Trigonal BeSiP2 from first principles

The starting structure is that of GaAs (F-43m), with Ga replaced by equal parts of Be and Si and As replaced by P in one ordered arrangement.

How was it computed?
We optimised the atoms and lattice with plane-wave PBEsol in GPAW, keeping the symmetry. For comparison we relaxed it with the machine-learned potential PET-OMAD-S.

Computing times, on virtual CPUs of a shared server
Method | k-points | One run
PBEsol (GPAW) | 9×9×9 | 40 s on 2 CPUs
r2SCAN (VASP) | 9×9×9 | not given
PET-OMAD-S | n/a | under 1 s on 1 CPU
One run is the wall time to compute the 4-atom cell from scratch, at fixed geometry with those k-points, plus any analysis of its bands, orbitals and charges, which differs between methods.

The formation energy's elemental references include orthorhombic P.

Where are the atoms?
The crystal is trigonal, R3m (No. 160, hexagonal axes), with a = 3.611 Å, c = 17.573 Å. Its sites are Be 3a (0, 0, 0.0076); Si 3a (0, 0, 0.4924); P 3a (0, 0, 0.8820), 3a (0, 0, 0.3680). Be has 4 P at 2.14 to 2.21 Å; Si has 4 P at 2.19 to 2.31 Å.

What is known of its stability?
At 0 K, PBEsol finds no imaginary vibration at the zone centre.

What does the calculation predict?
Property | PBEsol | PET-OMAD-S
Formation energy (eV/atom) | −0.313 | −0.318
Bulk modulus (GPa) | 94 | 90
Shear modulus (GPa) | 67 | 58